Relaxed structures: TlKS

Superlattices of TlKS and TlKSe were built with (010) interfaces. Each has n planes of S and then n of Se, and n was varied. Each stands free: its atoms and lattice relaxed, so the two kinds of layer share one in-plane lattice. The two pure crystals are given unstrained, in the same structure.

Tl2K2SeS (Pmc21), 1 + 1 superlattice, relaxed in PBEsol (GPAW):
{"group": "Pmc2_1", "cell": {"a": 4.891, "b": 10.303, "c": 7.219}, "sites": [["K", "2a", 0, 0.3656, 0.1436], ["K", "2b", 0.5, 0.1425, 0.8451], ["S", "2a", 0, 0.3226, 0.7066], ["Se", "2b", 0.5, 0.1767, 0.2891], ["Tl", "2a", 0, 0.0904, 0.4978], ["Tl", "2b", 0.5, 0.4095, 0.5178]]}

Tl2K2SeS (P21/c), 2 + 2 superlattice, relaxed in PBEsol (GPAW):
{"group": "P2_1/c", "cell": {"a": 9.801, "b": 10.327, "c": 7.18, "beta": 90.02}, "sites": [["K", "4e", 0.1306, 0.6107, 0.8413], ["K", "4e", 0.38, 0.1124, 0.6428], ["S", "4e", 0.3768, 0.0724, 0.2057], ["Se", "4e", 0.1262, 0.573, 0.289], ["Tl", "4e", 0.1302, 0.1635, 0.0137], ["Tl", "4e", 0.3804, 0.6563, 0.4915]]}
